Relaxed structures: SnS

Biaxial strain was applied to SnS in the (001) plane. Positive strain is tensile. The atoms and the rest of the lattice relaxed, so that the only stress is the imposed one.

SnS (P21/m), -2% biaxial strain in the (001) plane, relaxed in r2SCAN+rVV10 (VASP):
{"group": "P2_1/m", "cell": {"a": 4.168, "b": 3.935, "c": 6.057, "beta": 108.2}, "sites": [["S", "2e", 0.1592, 0.75, 0.8054], ["Sn", "2e", 0.3052, 0.75, 0.2581]]}

SnS (P21/m), -2% biaxial strain in the (001) plane, relaxed in rev-vdW-DF2 (VASP):
{"group": "P2_1/m", "cell": {"a": 4.071, "b": 3.997, "c": 6.109, "beta": 108.36}, "sites": [["S", "2e", 0.1563, 0.75, 0.8019], ["Sn", "2e", 0.3499, 0.75, 0.2536]]}

SnS (P21/m), -1% biaxial strain in the (001) plane, relaxed in r2SCAN+rVV10 (VASP):
{"group": "P2_1/m", "cell": {"a": 4.211, "b": 3.976, "c": 6.015, "beta": 108.18}, "sites": [["S", "2e", 0.157, 0.75, 0.8032], ["Sn", "2e", 0.2951, 0.75, 0.2593]]}

SnS (P21/m), -1% biaxial strain in the (001) plane, relaxed in rev-vdW-DF2 (VASP):
{"group": "P2_1/m", "cell": {"a": 4.112, "b": 4.038, "c": 6.044, "beta": 107.67}, "sites": [["S", "2e", 0.1585, 0.75, 0.7992], ["Sn", "2e", 0.3248, 0.75, 0.2544]]}

SnS (P21/m), +1% biaxial strain in the (001) plane, relaxed in r2SCAN+rVV10 (VASP):
{"group": "P2_1/m", "cell": {"a": 4.296, "b": 4.056, "c": 5.946, "beta": 108.27}, "sites": [["S", "2e", 0.1508, 0.75, 0.7996], ["Sn", "2e", 0.2805, 0.75, 0.2619]]}

SnS (P21/m), +1% biaxial strain in the (001) plane, relaxed in rev-vdW-DF2 (VASP):
{"group": "P2_1/m", "cell": {"a": 4.195, "b": 4.119, "c": 5.97, "beta": 107.35}, "sites": [["S", "2e", 0.1552, 0.75, 0.7951], ["Sn", "2e", 0.3011, 0.75, 0.2556]]}

SnS (P21/m), +2% biaxial strain in the (001) plane, relaxed in r2SCAN+rVV10 (VASP):
{"group": "P2_1/m", "cell": {"a": 4.338, "b": 4.096, "c": 5.912, "beta": 108.35}, "sites": [["S", "2e", 0.1471, 0.75, 0.7979], ["Sn", "2e", 0.2748, 0.75, 0.2634]]}

SnS (P21/m), +2% biaxial strain in the (001) plane, relaxed in rev-vdW-DF2 (VASP):
{"group": "P2_1/m", "cell": {"a": 4.237, "b": 4.16, "c": 5.937, "beta": 107.3}, "sites": [["S", "2e", 0.1523, 0.75, 0.7935], ["Sn", "2e", 0.2919, 0.75, 0.2569]]}

SnS (P21/m), +2% biaxial strain in the (001) plane, other dimensions held, relaxed in r2SCAN+rVV10 (VASP):
{"group": "P2_1/m", "cell": {"a": 4.338, "b": 4.096, "c": 5.991, "beta": 108.54}, "sites": [["S", "2e", 0.1479, 0.75, 0.8008], ["Sn", "2e", 0.2762, 0.75, 0.2601]]}

SnS (P21/m), +2% biaxial strain in the (001) plane, other dimensions held, relaxed in rev-vdW-DF2 (VASP):
{"group": "P2_1/m", "cell": {"a": 4.236, "b": 4.16, "c": 6.015, "beta": 107.79}, "sites": [["S", "2e", 0.1519, 0.75, 0.7962], ["Sn", "2e", 0.2961, 0.75, 0.254]]}
